Relaxed structures: Sc2AlN3

Biaxial strain was applied to Sc2AlN3 in the (0001) plane. Positive strain is tensile. Indices refer to the conventional cell of the ordered crystal (P-3m1). On the cubic axes of the simpler crystal in which Al and Sc aren't told apart, (0001) is of the type {111}. The atoms and the rest of the lattice relaxed, so that the only stress is the imposed one.

Sc2AlN3 (P-3m1), relaxed in SCAN (VASP):
{"group": "P-3m1", "cell": {"a": 3.087, "c": 7.522}, "sites": [["Al", "1a", 0, 0, 0], ["N", "1b", 0, 0, 0.5], ["N", "2d", "1/3", "2/3", 0.8506], ["Sc", "2d", "1/3", "2/3", 0.3246]]}

Sc2AlN3 (P-3m1), relaxed in HSEsol (VASP):
{"group": "P-3m1", "cell": {"a": 3.067, "c": 7.463}, "sites": [["Al", "1a", 0, 0, 0], ["N", "1b", 0, 0, 0.5], ["N", "2d", "1/3", "2/3", 0.8499], ["Sc", "2d", "1/3", "2/3", 0.3246]]}

Sc2AlN3 (P-3m1), -0.5% biaxial strain in the (0001) plane, relaxed in r2SCAN (VASP):
{"group": "P-3m1", "cell": {"a": 3.076, "c": 7.546}, "sites": [["Al", "1a", 0, 0, 0], ["N", "1b", 0, 0, 0.5], ["N", "2d", "1/3", "2/3", 0.851], ["Sc", "2d", "1/3", "2/3", 0.3245]]}

Sc2AlN3 (P-3m1), -0.5% biaxial strain in the (0001) plane, relaxed in PBEsol (Quantum ESPRESSO):
{"group": "P-3m1", "cell": {"a": 3.059, "c": 7.488}, "sites": [["Al", "1a", 0, 0, 0], ["N", "1b", 0, 0, 0.5], ["N", "2d", "1/3", "2/3", 0.8495], ["Sc", "2d", "1/3", "2/3", 0.3249]]}

Sc2AlN3 (P-3m1), -0.5% biaxial strain in the (0001) plane, relaxed in SCAN (VASP):
{"group": "P-3m1", "cell": {"a": 3.071, "c": 7.537}, "sites": [["Al", "1a", 0, 0, 0], ["N", "1b", 0, 0, 0.5], ["N", "2d", "1/3", "2/3", 0.8508], ["Sc", "2d", "1/3", "2/3", 0.3246]]}

Sc2AlN3 (P-3m1), -0.5% biaxial strain in the (0001) plane, relaxed in HSEsol (VASP):
{"group": "P-3m1", "cell": {"a": 3.052, "c": 7.477}, "sites": [["Al", "1a", 0, 0, 0], ["N", "1b", 0, 0, 0.5], ["N", "2d", "1/3", "2/3", 0.85], ["Sc", "2d", "1/3", "2/3", 0.3246]]}

Sc2AlN3 (P-3m1), -1% biaxial strain in the (0001) plane, relaxed in r2SCAN (VASP):
{"group": "P-3m1", "cell": {"a": 3.06, "c": 7.56}, "sites": [["Al", "1a", 0, 0, 0], ["N", "1b", 0, 0, 0.5], ["N", "2d", "1/3", "2/3", 0.8511], ["Sc", "2d", "1/3", "2/3", 0.3244]]}

Sc2AlN3 (P-3m1), -1% biaxial strain in the (0001) plane, relaxed in PBEsol (Quantum ESPRESSO):
{"group": "P-3m1", "cell": {"a": 3.043, "c": 7.504}, "sites": [["Al", "1a", 0, 0, 0], ["N", "1b", 0, 0, 0.5], ["N", "2d", "1/3", "2/3", 0.8496], ["Sc", "2d", "1/3", "2/3", 0.3249]]}

Sc2AlN3 (P-3m1), -1% biaxial strain in the (0001) plane, relaxed in SCAN (VASP):
{"group": "P-3m1", "cell": {"a": 3.056, "c": 7.551}, "sites": [["Al", "1a", 0, 0, 0], ["N", "1b", 0, 0, 0.5], ["N", "2d", "1/3", "2/3", 0.851], ["Sc", "2d", "1/3", "2/3", 0.3245]]}

Sc2AlN3 (P-3m1), -1% biaxial strain in the (0001) plane, relaxed in HSEsol (VASP):
{"group": "P-3m1", "cell": {"a": 3.036, "c": 7.491}, "sites": [["Al", "1a", 0, 0, 0], ["N", "1b", 0, 0, 0.5], ["N", "2d", "1/3", "2/3", 0.8502], ["Sc", "2d", "1/3", "2/3", 0.3246]]}

Sc2AlN3 (P-3m1), -1.5% biaxial strain in the (0001) plane, relaxed in r2SCAN (VASP):
{"group": "P-3m1", "cell": {"a": 3.045, "c": 7.574}, "sites": [["Al", "1a", 0, 0, 0], ["N", "1b", 0, 0, 0.5], ["N", "2d", "1/3", "2/3", 0.8513], ["Sc", "2d", "1/3", "2/3", 0.3244]]}

Sc2AlN3 (P-3m1), -1.5% biaxial strain in the (0001) plane, relaxed in PBEsol (Quantum ESPRESSO):
{"group": "P-3m1", "cell": {"a": 3.028, "c": 7.519}, "sites": [["Al", "1a", 0, 0, 0], ["N", "1b", 0, 0, 0.5], ["N", "2d", "1/3", "2/3", 0.8498], ["Sc", "2d", "1/3", "2/3", 0.3249]]}

Sc2AlN3 (P-3m1), -1.5% biaxial strain in the (0001) plane, relaxed in SCAN (VASP):
{"group": "P-3m1", "cell": {"a": 3.04, "c": 7.565}, "sites": [["Al", "1a", 0, 0, 0], ["N", "1b", 0, 0, 0.5], ["N", "2d", "1/3", "2/3", 0.8512], ["Sc", "2d", "1/3", "2/3", 0.3244]]}

Sc2AlN3 (P-3m1), -1.5% biaxial strain in the (0001) plane, relaxed in HSEsol (VASP):
{"group": "P-3m1", "cell": {"a": 3.021, "c": 7.506}, "sites": [["Al", "1a", 0, 0, 0], ["N", "1b", 0, 0, 0.5], ["N", "2d", "1/3", "2/3", 0.8504], ["Sc", "2d", "1/3", "2/3", 0.3245]]}

Sc2AlN3 (P-3m1), -1.5% biaxial strain in the (0001) plane, relaxed in LDA (SIESTA):
{"group": "P-3m1", "cell": {"a": 3.01, "c": 7.468}, "sites": [["Al", "1a", 0, 0, 0], ["N", "1b", 0, 0, 0.5], ["N", "2d", "1/3", "2/3", 0.8497], ["Sc", "2d", "1/3", "2/3", 0.3248]]}

Sc2AlN3 (P-3m1), -1.5% biaxial strain in the (0001) plane, other dimensions held, relaxed in r2SCAN (VASP):
{"group": "P-3m1", "cell": {"a": 3.045, "c": 7.532}, "sites": [["Al", "1a", 0, 0, 0], ["N", "1b", 0, 0, 0.5], ["N", "2d", "1/3", "2/3", 0.8513], ["Sc", "2d", "1/3", "2/3", 0.3243]]}

Sc2AlN3 (P-3m1), -1.5% biaxial strain in the (0001) plane, other dimensions held, relaxed in PBEsol (Quantum ESPRESSO):
{"group": "P-3m1", "cell": {"a": 3.028, "c": 7.473}, "sites": [["Al", "1a", 0, 0, 0], ["N", "1b", 0, 0, 0.5], ["N", "2d", "1/3", "2/3", 0.8498], ["Sc", "2d", "1/3", "2/3", 0.3248]]}

Sc2AlN3 (P-3m1), -1.5% biaxial strain in the (0001) plane, other dimensions held, relaxed in SCAN (VASP):
{"group": "P-3m1", "cell": {"a": 3.04, "c": 7.522}, "sites": [["Al", "1a", 0, 0, 0], ["N", "1b", 0, 0, 0.5], ["N", "2d", "1/3", "2/3", 0.8513], ["Sc", "2d", "1/3", "2/3", 0.3244]]}

Sc2AlN3 (P-3m1), -1.5% biaxial strain in the (0001) plane, other dimensions held, relaxed in HSEsol (VASP):
{"group": "P-3m1", "cell": {"a": 3.021, "c": 7.463}, "sites": [["Al", "1a", 0, 0, 0], ["N", "1b", 0, 0, 0.5], ["N", "2d", "1/3", "2/3", 0.8504], ["Sc", "2d", "1/3", "2/3", 0.3245]]}
